Crystal record: Al4PAsSb2 (P3m1)

This crystal was modelled from In4PAsSb2 (P3m1; itself made from InAs by substitution) by replacing In by Al.

Method
We optimised the atoms and lattice with plane-wave PBEsol in VASP, keeping the symmetry. We then ran the hybrid HSE06 (PySCF) on the result. For comparison we relaxed it with the machine-learned potential PET-MAD-S 1.6.

Computing times, on virtual CPUs of a shared server
Method | k-points | One run
PBEsol (VASP) | 7×7×2 | not given
rSCAN (GPAW) | 7×7×2 | 2.6 min on 2 CPUs
HSE06 (PySCF) | 4×4×1 | not given
PET-MAD-S 1.6 | n/a | under 1 s on 1 CPU
One run is the wall time to compute the 8-atom cell from scratch, at fixed geometry with those k-points, plus any analysis of its bands, orbitals and charges, which differs between methods.

The formation energy's elemental references include orthorhombic P.

Properties
Band gap (eV): PBEsol gives 0.29, HSE06 gives 0.92
Formation energy (eV/atom): PBEsol gives −0.240, PET-MAD-S 1.6 gives −0.395
Volume per atom (Å³): PBEsol gives 25.32, PET-MAD-S 1.6 gives 25.48
Bulk modulus (GPa): PBEsol gives 63, PET-MAD-S 1.6 gives 61

The PBEsol gap is so narrow that the bands may be crossed or inverted.

Stability
At 0 K, PBEsol finds no imaginary vibration at the zone centre.

Structure
data_Al4PAsSb2
_symmetry_space_group_name_H-M 'P3m1'
_symmetry_Int_Tables_number 156
_cell_length_a 4.139
_cell_length_b 4.139
_cell_length_c 13.656
_cell_angle_alpha 90
_cell_angle_beta 90
_cell_angle_gamma 120
loop_
_atom_site_label
_atom_site_fract_x
_atom_site_fract_y
_atom_site_fract_z
P1 0.6667 0.3333 0.9467
As1 0.3333 0.6667 0.1768
Al1 0.6667 0.3333 0.2325
Al2 0.3333 0.6667 0.9955
Al3 0.6667 0.3333 0.7724
Al4 0.3333 0.6667 0.5024
Sb1 0.6667 0.3333 0.4278
Sb2 0.3333 0.6667 0.6968